Relaxed structures: Rb2NaHgF6

The amount of Cs in Rb2NaHgF6 was varied, by putting it in place of one Rb atom in cells of 50 and 20 atoms. In each cell the atoms and the lattice relaxed.

Rb2NaHgF6 (I4/m), relaxed in HISS:
{"group": "I4/m", "cell": {"a": 6.071, "c": 9.284}, "sites": [["F", "4e", 0, 0, 0.2445], ["F", "8h", 0.1983, 0.7255, 0.5], ["Hg", "2b", 0, 0, 0.5], ["Na", "2a", 0, 0, 0], ["Rb", "4d", 0, 0.5, 0.25]]}

Cs substituting for Rb in Rb2NaHgF6 (I4/m), 10% Cs, relaxed in PBEsol:
{"group": "I-4", "cell": {"a": 13.8, "c": 8.978}, "sites": [["Cs", "2b", 0, 0, 0.5], ["F", "4f", 0, 0.5, 0.0016], ["F", "8g", 0.0272, 0.6525, 0.2507], ["F", "8g", 0.0491, 0.1334, 0.2397], ["F", "8g", 0.0519, 0.1701, 0.7503], ["F", "8g", 0.071, 0.6468, 0.7481], ["F", "8g", 0.1001, 0.7968, 0.9993], ["F", "8g", 0.1022, 0.7973, 0.5016], ["F", "8g", 0.2301, 0.2532, 0.2502], ["Hg", "2c", 0, 0.5, 0.25], ["Hg", "8g", 0.1007, 0.7991, 0.7507], ["Na", "2d", 0, 0.5, 0.75], ["Na", "8g", 0.0998, 0.7995, 0.25], ["Rb", "2a", 0, 0, 0], ["Rb", "8g", 0.1003, 0.2989, 0.0007], ["Rb", "8g", 0.1004, 0.3011, 0.5011]]}

Cs substituting for Rb in Rb2NaHgF6 (I4/m), 10% Cs, relaxed in r2SCAN:
{"group": "I-4", "cell": {"a": 13.765, "c": 8.975}, "sites": [["Cs", "2b", 0, 0, 0.5], ["F", "4f", 0, 0.5, 0.5021], ["F", "8g", 0.039, 0.6491, 0.2501], ["F", "8g", 0.0491, 0.1605, 0.7526], ["F", "8g", 0.0524, 0.1443, 0.2425], ["F", "8g", 0.0595, 0.6502, 0.7501], ["F", "8g", 0.1001, 0.7982, 0.003], ["F", "8g", 0.1018, 0.796, 0.4985], ["F", "8g", 0.2414, 0.2497, 0.2497], ["Hg", "2c", 0, 0.5, 0.25], ["Hg", "8g", 0.1005, 0.7992, 0.7511], ["Na", "2d", 0, 0.5, 0.75], ["Na", "8g", 0.0999, 0.7997, 0.2502], ["Rb", "2a", 0, 0, 0], ["Rb", "8g", 0.1002, 0.2998, 0.9999], ["Rb", "8g", 0.1005, 0.3011, 0.5003]]}

Cs substituting for Rb in Rb2NaHgF6 (I4/m), 10% Cs, relaxed in HSE06:
{"group": "I-4", "cell": {"a": 13.738, "c": 9.304}, "sites": [["Cs", "2c", 0, 0.5, 0.25], ["F", "4e", 0, 0, 0.2554], ["F", "8g", 0.0264, 0.1473, 0], ["F", "8g", 0.0477, 0.6698, 0.5009], ["F", "8g", 0.0531, 0.6337, 0.9926], ["F", "8g", 0.0702, 0.1512, 0.4994], ["F", "8g", 0.1002, 0.2975, 0.7564], ["F", "8g", 0.1015, 0.2958, 0.2446], ["F", "8g", 0.2308, 0.7492, 0.0001], ["Hg", "2a", 0, 0, 0], ["Hg", "8g", 0.1009, 0.2992, 0.5012], ["Na", "2b", 0, 0, 0.5], ["Na", "8g", 0.0999, 0.2993, 0.9999], ["Rb", "2d", 0, 0.5, 0.75], ["Rb", "8g", 0.1005, 0.8008, 0.2519], ["Rb", "8g", 0.1008, 0.7991, 0.7488]]}

Cs substituting for Rb in Rb2NaHgF6 (I4/m), 10% Cs, relaxed in HISS (doubtful: the cells may differ in a second way, such as a distortion that only some of them made, so their differences needn't come from the stated change):
{"group": "I-4", "cell": {"a": 13.697, "c": 9.248}, "sites": [["Cs", "2c", 0, 0.5, 0.25], ["F", "4e", 0, 0, 0.2502], ["F", "8g", 0.0092, 0.1389, 0.0001], ["F", "8g", 0.0491, 0.6661, 0.5015], ["F", "8g", 0.0521, 0.6357, 0.9907], ["F", "8g", 0.0697, 0.1507, 0.498], ["F", "8g", 0.0985, 0.2911, 0.7567], ["F", "8g", 0.0986, 0.2918, 0.2432], ["F", "8g", 0.2307, 0.7527, 0.001], ["Hg", "2a", 0, 0, 0], ["Hg", "8g", 0.1016, 0.2997, 0.5008], ["Na", "2b", 0, 0, 0.5], ["Na", "8g", 0.0987, 0.3002, 0.9994], ["Rb", "2d", 0, 0.5, 0.75], ["Rb", "8g", 0.1044, 0.7947, 0.2661], ["Rb", "8g", 0.1051, 0.7926, 0.7365]]}

Cs substituting for Rb in Rb2NaHgF6 (I4/m), 25% Cs, relaxed in PBEsol:
{"group": "P-4", "cell": {"a": 6.241, "c": 8.861}, "sites": [["Cs", "1b", 0, 0, 0.5], ["F", "2g", 0, 0.5, 0.5056], ["F", "2g", 0, 0.5, 0.997], ["F", "4h", 0.2321, 0.7585, 0.7577], ["F", "4h", 0.2648, 0.2745, 0.7507], ["Hg", "2g", 0, 0.5, 0.752], ["Na", "2g", 0, 0.5, 0.2499], ["Rb", "1a", 0, 0, 0], ["Rb", "1c", 0.5, 0.5, 0], ["Rb", "1d", 0.5, 0.5, 0.5]]}

Cs substituting for Rb in Rb2NaHgF6 (I4/m), 25% Cs, relaxed in HSE06:
{"group": "P-4", "cell": {"a": 6.187, "c": 9.285}, "sites": [["Cs", "1b", 0, 0, 0.5], ["F", "2g", 0, 0.5, 0.0071], ["F", "2g", 0, 0.5, 0.4953], ["F", "4h", 0.2275, 0.7468, 0.7556], ["F", "4h", 0.2524, 0.2782, 0.7527], ["Hg", "2g", 0, 0.5, 0.7531], ["Na", "2g", 0, 0.5, 0.2496], ["Rb", "1a", 0, 0, 0], ["Rb", "1c", 0.5, 0.5, 0], ["Rb", "1d", 0.5, 0.5, 0.5]]}

Cs substituting for Rb in Rb2NaHgF6 (I4/m), 25% Cs, relaxed in HISS:
{"group": "P-4", "cell": {"a": 6.138, "c": 9.267}, "sites": [["Cs", "1b", 0, 0, 0.5], ["F", "2g", 0, 0.5, 0.0065], ["F", "2g", 0, 0.5, 0.496], ["F", "4h", 0.216, 0.7561, 0.7563], ["F", "4h", 0.2609, 0.2889, 0.7512], ["Hg", "2g", 0, 0.5, 0.7526], ["Na", "2g", 0, 0.5, 0.2496], ["Rb", "1a", 0, 0, 0], ["Rb", "1c", 0.5, 0.5, 0], ["Rb", "1d", 0.5, 0.5, 0.5]]}
